Relaxed structures: TiN

Films of TiN with (110) faces were cut to different thicknesses. Each has the bulk's composition, and bare surfaces. The in-plane lattice was held at the bulk's, and all atoms relaxed.

The (110) surface of TiN (Fm-3m), 6.0 Å film, relaxed in PBEsol (GPAW):
8
Lattice="2.9773 0 0 0 4.2105 0 0 0 17.4657" pbc="T T F"
N 1.489 2.105 6.526
Ti 1.489 0 6.663
Ti 0 2.105 7.923
N 0 0 7.954
Ti 1.489 0 9.543
N 1.489 2.105 9.512
Ti 0 2.105 10.802
N 0 0 10.939
